Monoclinic Nb3Al5As from first principles

Nb3Al5As was built from TaGe2 (P6222) by replacing 16.7% of the Ge by As in an ordered pattern, then replacing Ta by Nb, then replacing Ge by Al.

Method
Structure relaxed by r2SCAN in a DFT program. Relaxed separately: the hybrid HSE06, PBEsol and the machine-learned potential PET-OMat-S.

Computing times, on virtual CPUs of a shared AMD EPYC server
Method | k-points | One run
r2SCAN | 7×7×5 | 91 s on 1 CPU
PBEsol | 7×7×5 | 57 s on 1 CPU
r2SCAN+SOC | 7×7×5 | 98 s on 2 CPUs
HSE06 | 7×7×5 | 1.9 min on 4 CPUs
PET-OMat-S | n/a | under 1 s on 1 CPU
One run is the wall time to compute the 9-atom cell from scratch, at fixed geometry with those k-points, plus any analysis of its bands, orbitals and charges, which differs between methods.

HSE06 tends to make a metal's bands too wide and its moments too large, so a GGA is often nearer to measurement. The density of states is a broadened average over interpolated bands, and can be 20% or more from the value at the Fermi level itself.

Structure
data_Nb3Al5As
_symmetry_space_group_name_H-M 'C2'
_symmetry_Int_Tables_number 5
_cell_length_a 4.999
_cell_length_b 8.683
_cell_length_c 6.853
_cell_angle_alpha 90
_cell_angle_beta 96.6
_cell_angle_gamma 90
loop_
_atom_site_label
_atom_site_fract_x
_atom_site_fract_y
_atom_site_fract_z
As1 0 0.8282 0
Al1 0.1975 0.4212 0.6662
Al2 0.1979 0.0879 0.6566
Al3 0 0.1533 0
Nb1 0 0.4968 0
Nb2 0.3006 0.2517 0.3318

Properties
Property | r2SCAN | HSE06 | PBEsol | PET-OMat-S
Formation energy (eV/atom) | −0.350 | −0.401 | −0.325 | −0.307
Volume per atom (Å³) | 16.42 | 16.31 | 16.21 | 16.68
Bulk modulus (GPa) | n/a | 143 | 139 | 122
Density of states at E_F (states/eV per atom) | 0.31 | 0.20 | 0.37 | n/a
Shear modulus (GPa) | n/a | 81 | 72 | 58
Debye temperature from elasticity (K) | n/a | 501 | 471 | 425
Highest phonon at Γ (cm⁻¹) | 365 | 369 | 359 | 343

It has no band gap in r2SCAN, and the states at the Fermi level are mainly Nb d. It has none in HSE06 either.

Stability
At 0 K, r2SCAN finds no imaginary vibration at the zone centre.